Relaxed structures: GaAlAsSb

In GaAlAsSb, every Ga atom was replaced by B or In. Each began in the structure of GaAlAsSb, and the atoms and the lattice relaxed within its symmetry.

InAlAsSb (P3m1), held on the lattice of GaAlAsSb, relaxed in PBEsol (GPAW):
{"group": "P3m1", "cell": {"a": 4.175, "c": 6.882}, "sites": [["Al", "1a", 0, 0, 0.5144], ["As", "1a", 0, 0, 0.8632], ["In", "1c", "2/3", "1/3", 0.9897], ["Sb", "1c", "2/3", "1/3", 0.3848]]}
